Relaxed structures: Mg2Rh

In Mg2Rh, a fraction x of the Rh atoms was replaced by Ni. Every composition used one cell of 12 atoms with 4 of these sites, and the atoms and the lattice relaxed.

Mg2Rh (C2/m), relaxed in LDA (VASP):
{"group": "C2/m", "cell": {"a": 4.424, "b": 4.424, "c": 5.455, "beta": 113.78}, "sites": [["Mg", "4i", 0.1428, 0.5, 0.2863], ["Rh", "2a", 0, 0, 0]]}

Mg2Rh (C2/m), relaxed in OFR2 (VASP):
{"group": "C2/m", "cell": {"a": 4.466, "b": 4.466, "c": 5.459, "beta": 114.0}, "sites": [["Mg", "4i", 0.1439, 0.5, 0.2886], ["Rh", "2a", 0, 0, 0]]}

Mg2Rh (C2/m), relaxed in r2SCAN+rVV10 (our DFT code):
{"group": "C2/m", "cell": {"a": 4.483, "b": 4.482, "c": 5.474, "beta": 114.03}, "sites": [["Mg", "4i", 0.1436, 0.5, 0.2878], ["Rh", "2a", 0, 0, 0]]}

Mg2Rh (C2/m), relaxed in HSE06 (our DFT code):
{"group": "C2/m", "cell": {"a": 4.475, "b": 4.476, "c": 5.571, "beta": 113.51}, "sites": [["Mg", "4i", 0.1402, 0.5, 0.2812], ["Rh", "2a", 0, 0, 0]]}

Mg2Rh (C2/m), relaxed in HISS (our DFT code):
{"group": "C2/m", "cell": {"a": 4.472, "b": 4.472, "c": 5.559, "beta": 113.52}, "sites": [["Mg", "4i", 0.1396, 0.5, 0.28], ["Rh", "2a", 0, 0, 0]]}

Mg8NiRh3 (C2/m), relaxed in PBEsol (our DFT code):
{"group": "C2/m", "cell": {"a": 8.82, "b": 8.818, "c": 5.623, "beta": 112.97}, "sites": [["Mg", "4i", 0.1792, 0.5, 0.7146], ["Mg", "4i", 0.1794, 0, 0.7193], ["Mg", "8j", 0.071, 0.2496, 0.2846], ["Ni", "2a", 0, 0, 0], ["Rh", "2b", 0, 0.5, 0], ["Rh", "4e", 0.25, 0.25, 0]]}

Mg8NiRh3 (C2/m), relaxed in r2SCAN+rVV10 (our DFT code):
{"group": "C2/m", "cell": {"a": 8.853, "b": 8.849, "c": 5.566, "beta": 113.32}, "sites": [["Mg", "4i", 0.1786, 0.5, 0.7126], ["Mg", "4i", 0.179, 0, 0.7175], ["Mg", "8j", 0.0715, 0.2496, 0.2865], ["Ni", "2a", 0, 0, 0], ["Rh", "2b", 0, 0.5, 0], ["Rh", "4e", 0.25, 0.25, 0]]}

Mg4NiRh (P2/m), relaxed in r2SCAN (our DFT code):
{"group": "P2/m", "cell": {"a": 4.358, "b": 4.365, "c": 5.71, "beta": 112.39}, "sites": [["Mg", "2m", 0.3591, 0, 0.718], ["Mg", "2n", 0.1422, 0.5, 0.2846], ["Ni", "1a", 0, 0, 0], ["Rh", "1e", 0.5, 0.5, 0]]}

Mg4NiRh (P2/m), relaxed in PBEsol (our DFT code):
{"group": "P2/m", "cell": {"a": 4.325, "b": 4.33, "c": 5.769, "beta": 111.91}, "sites": [["Mg", "2m", 0.3599, 0, 0.7194], ["Mg", "2n", 0.1411, 0.5, 0.283], ["Ni", "1a", 0, 0, 0], ["Rh", "1e", 0.5, 0.5, 0]]}

Mg4NiRh (P2/m), relaxed in LDA (VASP):
{"group": "P2/m", "cell": {"a": 4.281, "b": 4.288, "c": 5.684, "beta": 112.02}, "sites": [["Mg", "2m", 0.3598, 0, 0.7193], ["Mg", "2n", 0.1414, 0.5, 0.2833], ["Ni", "1a", 0, 0, 0], ["Rh", "1e", 0.5, 0.5, 0]]}

Mg4NiRh (P2/m), relaxed in OFR2 (VASP):
{"group": "P2/m", "cell": {"a": 4.329, "b": 4.335, "c": 5.671, "beta": 112.4}, "sites": [["Mg", "2m", 0.358, 0, 0.7164], ["Mg", "2n", 0.143, 0.5, 0.2861], ["Ni", "1a", 0, 0, 0], ["Rh", "1e", 0.5, 0.5, 0]]}

Mg4NiRh (P2/m), relaxed in r2SCAN+rVV10 (our DFT code):
{"group": "P2/m", "cell": {"a": 4.348, "b": 4.356, "c": 5.682, "beta": 112.47}, "sites": [["Mg", "2m", 0.3585, 0, 0.717], ["Mg", "2n", 0.1428, 0.5, 0.2857], ["Ni", "1a", 0, 0, 0], ["Rh", "1e", 0.5, 0.5, 0]]}

Mg8Ni3Rh (C2/m), relaxed in PBEsol (our DFT code):
{"group": "C2/m", "cell": {"a": 8.618, "b": 8.621, "c": 5.771, "beta": 112.06}, "sites": [["Mg", "4i", 0.178, 0, 0.7197], ["Mg", "4i", 0.1809, 0.5, 0.718], ["Mg", "8j", 0.0702, 0.2483, 0.2801], ["Ni", "2a", 0, 0, 0], ["Ni", "4e", 0.25, 0.25, 0], ["Rh", "2b", 0, 0.5, 0]]}

Mg8Ni3Rh (C2/m), relaxed in r2SCAN+rVV10 (our DFT code):
{"group": "C2/m", "cell": {"a": 8.685, "b": 8.69, "c": 5.657, "beta": 112.66}, "sites": [["Mg", "4i", 0.1776, 0, 0.7176], ["Mg", "4i", 0.18, 0.5, 0.7142], ["Mg", "8j", 0.0708, 0.2483, 0.2829], ["Ni", "2a", 0, 0, 0], ["Ni", "4e", 0.25, 0.25, 0], ["Rh", "2b", 0, 0.5, 0]]}

Mg2Ni (C2/m), relaxed in r2SCAN (our DFT code):
{"group": "C2/m", "cell": {"a": 4.349, "b": 4.344, "c": 5.641, "beta": 112.6}, "sites": [["Mg", "4i", 0.1409, 0.5, 0.282], ["Ni", "2a", 0, 0, 0]]}

Mg2Ni (C2/m), relaxed in PBEsol (our DFT code):
{"group": "C2/m", "cell": {"a": 4.322, "b": 4.317, "c": 5.682, "beta": 112.27}, "sites": [["Mg", "4i", 0.1402, 0.5, 0.2805], ["Ni", "2a", 0, 0, 0]]}

Mg2Ni (C2/m), relaxed in LDA (VASP):
{"group": "C2/m", "cell": {"a": 4.273, "b": 4.269, "c": 5.595, "beta": 112.35}, "sites": [["Mg", "4i", 0.14, 0.5, 0.2802], ["Ni", "2a", 0, 0, 0]]}

Mg2Ni (C2/m), relaxed in OFR2 (VASP):
{"group": "C2/m", "cell": {"a": 4.319, "b": 4.314, "c": 5.602, "beta": 112.61}, "sites": [["Mg", "4i", 0.1419, 0.5, 0.283], ["Ni", "2a", 0, 0, 0]]}

Mg2Ni (C2/m), relaxed in r2SCAN+rVV10 (our DFT code):
{"group": "C2/m", "cell": {"a": 4.34, "b": 4.335, "c": 5.616, "beta": 112.66}, "sites": [["Mg", "4i", 0.1413, 0.5, 0.2827], ["Ni", "2a", 0, 0, 0]]}

Mg2Ni (C2/m), relaxed in HSE06 (our DFT code):
{"group": "C2/m", "cell": {"a": 4.351, "b": 4.344, "c": 5.691, "beta": 112.36}, "sites": [["Mg", "4i", 0.1395, 0.5, 0.2791], ["Ni", "2a", 0, 0, 0]]}
